Relaxed structures: NiPt

A uniaxial stress strained NiPt along [0001]. Positive strain is tensile. The atoms and the rest of the lattice relaxed, so that the only stress is the imposed one.

NiPt (P-6m2), spin-polarized, relaxed in vdW-DF-C09 (SIESTA):
{"group": "P-6m2", "cell": {"a": 2.685, "c": 4.209}, "sites": [["Ni", "1a", 0, 0, 0], ["Pt", "1d", "1/3", "2/3", 0.5]]}

NiPt (P-6m2), +1.2% uniaxial strain along [0001], spin-polarized, relaxed in PBEsol (Quantum ESPRESSO):
{"group": "P-6m2", "cell": {"a": 2.673, "c": 4.235}, "sites": [["Ni", "1a", 0, 0, 0], ["Pt", "1d", "1/3", "2/3", 0.5]]}

NiPt (P-6m2), +1.2% uniaxial strain along [0001], spin-polarized, relaxed in LDA (VASP):
{"group": "P-6m2", "cell": {"a": 2.662, "c": 4.193}, "sites": [["Ni", "1a", 0, 0, 0], ["Pt", "1d", "1/3", "2/3", 0.5]]}

NiPt (P-6m2), +1.2% uniaxial strain along [0001], spin-polarized, relaxed in r2SCAN (VASP):
{"group": "P-6m2", "cell": {"a": 2.711, "c": 4.214}, "sites": [["Ni", "1a", 0, 0, 0], ["Pt", "1d", "1/3", "2/3", 0.5]]}

NiPt (P-6m2), +1.2% uniaxial strain along [0001], spin-polarized, relaxed in vdW-DF-C09 (SIESTA):
{"group": "P-6m2", "cell": {"a": 2.676, "c": 4.259}, "sites": [["Ni", "1a", 0, 0, 0], ["Pt", "1d", "1/3", "2/3", 0.5]]}

NiPt (P-6m2), +2.4% uniaxial strain along [0001], spin-polarized, relaxed in PBEsol (Quantum ESPRESSO):
{"group": "P-6m2", "cell": {"a": 2.664, "c": 4.285}, "sites": [["Ni", "1a", 0, 0, 0], ["Pt", "1d", "1/3", "2/3", 0.5]]}

NiPt (P-6m2), +2.4% uniaxial strain along [0001], spin-polarized, relaxed in LDA (VASP):
{"group": "P-6m2", "cell": {"a": 2.653, "c": 4.243}, "sites": [["Ni", "1a", 0, 0, 0], ["Pt", "1d", "1/3", "2/3", 0.5]]}

NiPt (P-6m2), +2.4% uniaxial strain along [0001], spin-polarized, relaxed in r2SCAN (VASP):
{"group": "P-6m2", "cell": {"a": 2.702, "c": 4.264}, "sites": [["Ni", "1a", 0, 0, 0], ["Pt", "1d", "1/3", "2/3", 0.5]]}

NiPt (P-6m2), +2.4% uniaxial strain along [0001], spin-polarized, relaxed in vdW-DF-C09 (SIESTA):
{"group": "P-6m2", "cell": {"a": 2.67, "c": 4.31}, "sites": [["Ni", "1a", 0, 0, 0], ["Pt", "1d", "1/3", "2/3", 0.5]]}

NiPt (P-6m2), +3.6% uniaxial strain along [0001], spin-polarized, relaxed in PBEsol (Quantum ESPRESSO):
{"group": "P-6m2", "cell": {"a": 2.656, "c": 4.336}, "sites": [["Ni", "1a", 0, 0, 0], ["Pt", "1d", "1/3", "2/3", 0.5]]}

NiPt (P-6m2), +3.6% uniaxial strain along [0001], spin-polarized, relaxed in LDA (VASP):
{"group": "P-6m2", "cell": {"a": 2.645, "c": 4.293}, "sites": [["Ni", "1a", 0, 0, 0], ["Pt", "1d", "1/3", "2/3", 0.5]]}

NiPt (P-6m2), +3.6% uniaxial strain along [0001], spin-polarized, relaxed in r2SCAN (VASP):
{"group": "P-6m2", "cell": {"a": 2.693, "c": 4.314}, "sites": [["Ni", "1a", 0, 0, 0], ["Pt", "1d", "1/3", "2/3", 0.5]]}

NiPt (P-6m2), +3.6% uniaxial strain along [0001], spin-polarized, relaxed in vdW-DF-C09 (SIESTA):
{"group": "P-6m2", "cell": {"a": 2.664, "c": 4.36}, "sites": [["Ni", "1a", 0, 0, 0], ["Pt", "1d", "1/3", "2/3", 0.5]]}

NiPt (P-6m2), +3.6% uniaxial strain along [0001], other dimensions held, spin-polarized, relaxed in PBEsol (Quantum ESPRESSO):
{"group": "P-6m2", "cell": {"a": 2.682, "c": 4.336}, "sites": [["Ni", "1a", 0, 0, 0], ["Pt", "1d", "1/3", "2/3", 0.5]]}

NiPt (P-6m2), +3.6% uniaxial strain along [0001], other dimensions held, spin-polarized, relaxed in LDA (VASP):
{"group": "P-6m2", "cell": {"a": 2.671, "c": 4.293}, "sites": [["Ni", "1a", 0, 0, 0], ["Pt", "1d", "1/3", "2/3", 0.5]]}

NiPt (P-6m2), +3.6% uniaxial strain along [0001], other dimensions held, spin-polarized, relaxed in r2SCAN (VASP):
{"group": "P-6m2", "cell": {"a": 2.72, "c": 4.314}, "sites": [["Ni", "1a", 0, 0, 0], ["Pt", "1d", "1/3", "2/3", 0.5]]}

NiPt (P-6m2), +3.6% uniaxial strain along [0001], other dimensions held, spin-polarized, relaxed in vdW-DF-C09 (SIESTA):
{"group": "P-6m2", "cell": {"a": 2.685, "c": 4.36}, "sites": [["Ni", "1a", 0, 0, 0], ["Pt", "1d", "1/3", "2/3", 0.5]]}
